Relaxed structures: Mn3Rh

Shear strain was applied to Mn3Rh between [001] and [110]. The strain is the decrease of the right angle between them, in hundredths of a radian. Only the atoms relaxed in the strained cells.

Mn3Rh (P-4m2), spin-polarized, relaxed in PBEsol (VASP):
{"group": "P-4m2", "cell": {"a": 3.599, "c": 3.645}, "sites": [["Mn", "1b", 0.5, 0.5, 0], ["Mn", "2g", 0, 0.5, 0.4882], ["Rh", "1a", 0, 0, 0]]}

Mn3Rh (P-4m2), +1.8% shear strain between [001] and [110], spin-polarized, relaxed in PBEsol (VASP):
{"group": "C2", "cell": {"a": 5.089, "b": 5.089, "c": 3.644, "beta": 91.03}, "sites": [["Mn", "2a", 0, 0.4995, 0], ["Mn", "4c", 0.2491, 0.7505, 0.5119], ["Rh", "2a", 0, 0.9994, 0]]}

Mn3Rh (P-4m2), +3.6% shear strain between [001] and [110], spin-polarized, relaxed in PBEsol (VASP):
{"group": "C2", "cell": {"a": 5.09, "b": 5.089, "c": 3.644, "beta": 92.06}, "sites": [["Mn", "2a", 0, 0.4989, 0], ["Mn", "4c", 0.2482, 0.7511, 0.5122], ["Rh", "2a", 0, 0.9989, 0]]}

Mn3Rh (P-4m2), +5.4% shear strain between [001] and [110], spin-polarized, relaxed in PBEsol (VASP):
{"group": "C2", "cell": {"a": 5.091, "b": 5.089, "c": 3.645, "beta": 93.09}, "sites": [["Mn", "2a", 0, 0.4983, 0], ["Mn", "4c", 0.2474, 0.7518, 0.5128], ["Rh", "2a", 0, 0.9982, 0]]}
